Relaxed structures: BaO

In BaO, one Ba atom in 18 was replaced by Ti or Er. All runs used one cell of 36 atoms, in which the atoms and the lattice relaxed.

Ti substituting for Ba in BaO (P63/mmc), 1 in 18, relaxed in r2SCAN:
{"group": "R3m", "cell": {"a": 11.351, "c": 20.082}, "sites": [["Ba", "3a", 0, 0, 0.3612], ["Ba", "3a", 0, 0, 0.6949], ["Ba", "9b", 0.1026, 0.5513, 0.868], ["Ba", "9b", 0.1064, 0.2127, 0.8683], ["Ba", "9b", 0.1091, 0.2182, 0.5241], ["Ba", "18c", 0.0067, 0.3375, 0.693], ["O", "9b", 0.1869, 0.0934, 0.1032], ["O", "9b", 0.2101, 0.4203, 0.6007], ["O", "9b", 0.2192, 0.4383, 0.9415], ["O", "9b", 0.2207, 0.4415, 0.1062], ["O", "9b", 0.2211, 0.4421, 0.2785], ["O", "9b", 0.2217, 0.1108, 0.7756], ["Ti", "3a", 0, 0, 0.0877]]}

Ti substituting for Ba in BaO (P63/mmc), 1 in 18, relaxed in PBEsol:
{"group": "R3m", "cell": {"a": 11.237, "c": 19.826}, "sites": [["Ba", "3a", 0, 0, 0.0275], ["Ba", "3a", 0, 0, 0.3621], ["Ba", "9b", 0.103, 0.5515, 0.5342], ["Ba", "9b", 0.1061, 0.2122, 0.5356], ["Ba", "9b", 0.1089, 0.2179, 0.1909], ["Ba", "18c", 0.0058, 0.3366, 0.3599], ["O", "9b", 0.1862, 0.0931, 0.7694], ["O", "9b", 0.2102, 0.4204, 0.268], ["O", "9b", 0.2191, 0.4382, 0.6077], ["O", "9b", 0.2207, 0.4415, 0.7727], ["O", "9b", 0.2209, 0.4419, 0.9454], ["O", "9b", 0.2219, 0.111, 0.4426], ["Ti", "3a", 0, 0, 0.7517]]}
